Relaxed structures from a DFT study of Y on Sb's site in Sb2Te3 (R-3m)

They can include metastable forms and reference structures, such as a clean host or a free molecule. Learned potentials proposed many of the starting structures, and made any amorphous part.

A periodic cell (Sb19Te30Y), relaxed in r2SCAN+rVV10:
50
Lattice="10.7161 -3.7122 0 -4.2864 2.4748 -10.3073 0 14.8487 0" pbc="T T T"
Te 0.009 2.469 -10.288
Te 4.278 2.47 -10.279
Te -0.006 9.897 -10.298
Y 2.147 1.228 -8.45
Sb 2.134 8.667 -8.354
Sb 6.42 1.208 -8.267
Sb 0.001 4.968 -8.299
Sb 4.273 4.951 -8.313
Sb -2.149 8.653 -8.345
Sb 6.435 8.66 -8.341
Sb -0.007 12.374 -8.312
Sb 4.298 12.36 -8.32
Sb -2.132 16.077 -8.33
Te 2.117 3.755 -6.658
Te 4.278 7.448 -6.651
Te -0.036 14.838 -6.655
Te 4.302 -0.007 -6.621
Te -2.131 3.723 -6.584
Te 6.412 3.733 -6.617
Te -0.029 7.459 -6.626
Te -2.163 11.141 -6.631
Te 2.127 11.15 -6.627
Te 6.412 11.127 -6.638
Te 6.455 -1.247 -3.734
Te 0.024 2.471 -3.695
Te 4.304 2.478 -3.663
Te 8.59 2.473 -3.691
Te 2.166 6.21 -3.664
Te 6.443 6.157 -3.694
Te 0.007 9.895 -3.669
Te 4.295 9.896 -3.693
Te 8.6 9.889 -3.699
Te 2.158 13.592 -3.699
Sb 8.578 -2.473 -2.02
Sb 2.099 1.251 -1.987
Sb 6.432 1.252 -2.005
Sb 0.035 5 -1.993
Sb 8.571 4.955 -1.968
Sb 6.443 8.616 -2.038
Sb 2.131 8.678 -1.953
Sb 0.002 12.385 -1.961
Sb 4.279 12.369 -2.03
Sb 4.271 4.948 -1.923
Te 0.002 0.014 -0.006
Te 2.126 3.718 -0.004
Te 6.425 3.706 -0.004
Te -0.004 7.425 -0.017
Te 8.563 7.423 -0.005
Te 6.445 11.145 -0.009
Te 2.153 11.159 -0.007

A periodic cell (Sb37Te57Y), relaxed in r2SCAN+rVV10:
95
Lattice="-4.2864 9.8991 -10.3073 -15.0026 3.7122 0 -4.2864 12.3739 10.3073" pbc="T T T"
Te -4.287 9.892 -10.299
Sb -17.16 12.362 -8.329
Sb -12.87 12.356 -8.341
Sb -8.581 12.365 -8.332
Te -15 11.136 -6.652
Te -10.713 11.134 -6.651
Te -17.148 14.839 -6.651
Te -12.872 14.815 -6.66
Te -4.288 7.418 -6.646
Te -6.43 11.125 -6.647
Te -8.567 14.833 -6.63
Te -12.869 17.315 -3.683
Te -10.716 6.188 -3.633
Te -6.431 6.189 -3.638
Te -17.139 9.906 -3.635
Te -12.852 9.902 -3.616
Te -8.568 9.892 -3.636
Te -4.291 9.905 -3.637
Te -15.003 13.602 -3.615
Te -10.724 13.609 -3.637
Te -6.42 13.623 -3.637
Te -17.154 17.316 -3.612
Te -8.558 17.321 -3.628
Sb -4.277 4.918 -1.984
Sb -12.853 4.954 -1.961
Sb -6.416 8.667 -1.952
Sb -17.132 12.372 -1.962
Sb -8.597 12.401 -1.99
Sb -19.287 16.099 -1.953
Sb -14.97 16.103 -1.951
Sb -12.852 19.809 -1.964
Sb -8.562 19.802 -1.955
Sb -8.565 4.956 -1.941
Sb -14.989 8.669 -1.933
Sb -10.699 8.664 -1.94
Sb -12.853 12.369 -1.915
Sb -10.704 16.104 -1.94
Sb -6.414 16.095 -1.933
Sb -17.138 19.804 -1.921
Te -10.718 3.705 0.007
Te -6.427 3.712 0.013
Te -2.142 3.709 0.013
Te -12.858 7.422 0.01
Te -8.568 7.419 0.027
Te -4.293 7.446 0.035
Te -15.01 11.148 0.023
Te -10.703 11.13 0.02
Te -6.417 11.115 0.04
Te -17.163 14.838 0.049
Te -12.845 14.84 0.027
Te -8.579 14.849 0.006
Te -19.285 18.554 0.03
Te -14.99 18.566 0.032
Te -10.723 18.557 0.008
Te -21.433 22.272 0.017
Te -17.145 22.266 0.013
Te -12.855 22.265 0.007
Y -4.301 9.887 1.889
Sb -15.016 6.164 1.973
Sb -10.732 6.168 1.961
Sb -6.452 6.176 2.021
Sb -17.146 9.89 2
Sb -12.875 9.891 1.964
Sb -8.58 9.869 2.017
Sb -15.01 13.581 2.031
Sb -10.718 13.602 1.984
Sb -6.426 13.605 2.012
Sb -17.162 17.332 2.022
Sb -12.884 17.303 1.978
Sb -8.596 17.313 1.976
Sb -19.301 21.027 1.98
Sb -15.001 21.025 1.98
Sb -10.733 21.019 1.98
Te -15 8.641 3.646
Te -10.745 8.656 3.641
Te -6.455 8.629 3.709
Te -17.123 12.352 3.662
Te -12.839 12.363 3.673
Te -8.572 12.366 3.681
Te -19.284 16.113 3.657
Te -14.997 16.08 3.692
Te -10.717 16.082 3.668
Te -6.441 16.099 3.661
Te -17.132 19.821 3.672
Te -12.855 19.79 3.667
Te -14.98 11.119 6.702
Te -10.723 11.135 6.675
Te -6.426 11.145 6.673
Te -17.15 14.843 6.662
Te -8.573 14.849 6.669
Te -12.863 14.85 6.676
Te -19.289 18.59 6.686
Sb -14.997 13.613 8.353
Sb -10.72 13.612 8.364
Sb -6.407 13.616 8.367

A periodic cell (Sb37Te57Y), relaxed in r2SCAN+rVV10:
95
Lattice="-4.2864 9.8991 -10.3073 -15.0026 3.7122 0 -4.2864 12.3739 10.3073" pbc="T T T"
Te -4.285 9.893 -10.301
Sb -17.15 12.369 -8.306
Sb -12.862 12.368 -8.316
Sb -8.578 12.371 -8.313
Te -4.292 7.421 -6.61
Te -15.005 11.14 -6.609
Te -10.72 11.138 -6.609
Te -6.434 11.129 -6.611
Te -17.155 14.842 -6.606
Te -12.872 14.83 -6.61
Te -8.574 14.84 -6.591
Te -10.708 6.188 -3.666
Te -6.433 6.19 -3.671
Te -17.138 9.909 -3.669
Te -12.851 9.901 -3.657
Te -8.566 9.891 -3.673
Te -4.284 9.898 -3.674
Te -15.002 13.601 -3.658
Te -10.72 13.609 -3.673
Te -6.415 13.608 -3.672
Te -17.149 17.312 -3.656
Te -12.873 17.309 -3.652
Te -8.573 17.315 -3.667
Sb -12.857 4.949 -1.98
Sb -8.572 4.945 -1.957
Sb -4.285 4.909 -2.007
Sb -14.996 8.663 -1.953
Sb -10.71 8.661 -1.959
Sb -6.427 8.662 -1.972
Sb -17.14 12.375 -1.972
Sb -8.604 12.395 -2.008
Sb -19.286 16.088 -1.969
Sb -14.96 16.106 -1.982
Sb -6.427 16.088 -1.956
Sb -12.864 19.805 -1.964
Sb -8.573 19.795 -1.976
Sb -12.86 12.364 -1.936
Sb -10.709 16.087 -1.94
Sb -17.144 19.796 -1.947
Te -10.718 3.706 0.01
Te -6.427 3.703 0.01
Te -2.144 3.707 0.012
Te -12.857 7.422 0.012
Te -8.572 7.417 0.024
Te -4.293 7.442 0.037
Te -15.006 11.147 0.023
Te -10.713 11.136 0.016
Te -6.417 11.121 0.041
Te -17.173 14.833 0.047
Te -12.85 14.845 0.024
Te -8.571 14.845 0.009
Te -19.286 18.557 0.025
Te -14.991 18.558 0.026
Te -10.72 18.555 0.012
Te -21.432 22.27 0.014
Te -17.144 22.269 0.01
Te -12.855 22.273 0.011
Y -4.292 9.893 1.906
Sb -15.009 6.174 1.992
Sb -10.725 6.177 1.99
Sb -6.443 6.184 2.028
Sb -17.138 9.899 2.025
Sb -12.86 9.894 1.989
Sb -8.574 9.874 2.034
Sb -15.004 13.592 2.037
Sb -10.711 13.607 1.998
Sb -6.419 13.607 2.03
Sb -17.154 17.33 2.026
Sb -12.871 17.31 1.995
Sb -8.588 17.318 1.991
Sb -19.295 21.036 1.999
Sb -14.998 21.032 1.995
Sb -10.723 21.028 1.996
Te -14.998 8.641 3.694
Te -6.46 8.634 3.695
Te -10.74 8.653 3.698
Te -17.122 12.357 3.696
Te -12.839 12.37 3.702
Te -8.575 12.366 3.72
Te -19.286 16.113 3.689
Te -15.004 16.086 3.722
Te -10.716 16.083 3.702
Te -6.442 16.099 3.695
Te -17.137 19.817 3.701
Te -12.859 19.797 3.698
Te -10.715 11.13 6.639
Te -6.429 11.128 6.633
Te -17.144 14.843 6.622
Te -12.853 14.846 6.638
Te -8.571 14.845 6.63
Te -14.979 11.115 6.657
Te -19.285 18.589 6.654
Sb -15 13.606 8.332
Sb -10.724 13.606 8.349
Sb -6.416 13.607 8.349

A periodic cell (Sb19Te30Y), relaxed in HSE06:
50
Lattice="10.7161 -3.7122 0 -4.2864 2.4748 -10.3073 0 14.8487 0" pbc="T T T"
Te 0.012 2.468 -10.284
Te 4.273 2.473 -10.28
Te -0.006 9.891 -10.303
Y 2.148 1.227 -8.47
Sb -2.148 8.65 -8.356
Sb 2.133 8.665 -8.365
Sb 6.417 1.204 -8.278
Sb 4.274 4.946 -8.32
Sb 0.003 4.961 -8.305
Sb 6.437 8.656 -8.347
Sb -0.005 12.373 -8.32
Sb 4.299 12.365 -8.329
Sb -2.124 16.075 -8.339
Te 4.305 -0.011 -6.654
Te 6.408 3.728 -6.659
Te 2.119 3.765 -6.696
Te 4.275 7.449 -6.699
Te -0.034 7.463 -6.674
Te -2.167 11.138 -6.681
Te 6.408 11.121 -6.689
Te 2.127 11.152 -6.675
Te -0.039 14.831 -6.693
Te -2.138 3.72 -6.62
Te 6.461 -1.24 -3.694
Te 8.583 2.471 -3.651
Te 6.445 6.162 -3.651
Te 4.291 9.898 -3.657
Te 2.159 13.589 -3.652
Te 0.016 2.467 -3.647
Te 4.319 2.474 -3.613
Te 2.166 6.207 -3.611
Te 0.016 9.894 -3.621
Te 8.601 9.896 -3.647
Sb 8.566 -2.47 -2
Sb 2.102 1.257 -1.984
Sb 6.431 1.25 -1.993
Sb 0.03 5.009 -1.987
Sb 8.573 4.956 -1.962
Sb 6.44 8.621 -2.034
Sb 0.001 12.385 -1.952
Sb 4.285 12.372 -2.019
Sb 4.272 4.948 -1.91
Sb 2.129 8.68 -1.944
Te 0.003 0.012 -0.011
Te 2.13 3.725 -0.014
Te 6.426 3.708 -0.008
Te -0.002 7.427 -0.022
Te 8.567 7.42 -0.006
Te 6.445 11.148 -0.002
Te 2.149 11.16 -0.007

A periodic cell (Sb19Te30Y), relaxed in DD-RSH-CAM:
50
Lattice="10.7161 -3.7122 0 -4.2864 2.4748 -10.3073 0 14.8487 0" pbc="T T T"
Te 0.015 2.465 -10.281
Te 4.269 2.471 -10.276
Te -0.007 9.893 -10.3
Y 2.149 1.229 -8.463
Sb 2.132 8.666 -8.357
Sb 6.415 1.206 -8.269
Sb 4.273 4.946 -8.312
Sb 0.002 4.962 -8.296
Sb -2.149 8.652 -8.348
Sb 6.436 8.656 -8.34
Sb -0.005 12.374 -8.312
Sb 4.297 12.366 -8.321
Sb -2.124 16.077 -8.331
Te 2.116 3.745 -6.675
Te 4.273 7.45 -6.67
Te 6.406 11.123 -6.661
Te -0.022 14.844 -6.674
Te 4.286 0.002 -6.631
Te -2.14 3.721 -6.585
Te 6.408 3.73 -6.627
Te -0.035 7.464 -6.643
Te -2.17 11.138 -6.649
Te 2.126 11.151 -6.644
Te 6.462 -1.24 -3.73
Te 0.019 2.467 -3.675
Te 8.585 2.469 -3.682
Te 6.446 6.16 -3.683
Te 4.292 9.897 -3.689
Te 8.604 9.893 -3.678
Te 2.161 13.586 -3.685
Te 4.322 2.475 -3.639
Te 2.168 6.207 -3.639
Te 0.017 9.894 -3.65
Sb 8.567 -2.471 -2.011
Sb 6.433 1.247 -2
Sb 2.107 1.252 -1.989
Sb 0.027 5.005 -1.992
Sb 8.573 4.954 -1.971
Sb 6.44 8.623 -2.038
Sb 2.131 8.679 -1.952
Sb 0.001 12.384 -1.96
Sb 4.286 12.372 -2.028
Sb 4.273 4.949 -1.92
Te 0.003 0.012 -0.011
Te 2.128 3.724 -0.01
Te 6.426 3.707 -0.008
Te -0.003 7.426 -0.019
Te 8.566 7.42 -0.004
Te 2.15 11.159 -0.007
Te 6.446 11.152 -0.002
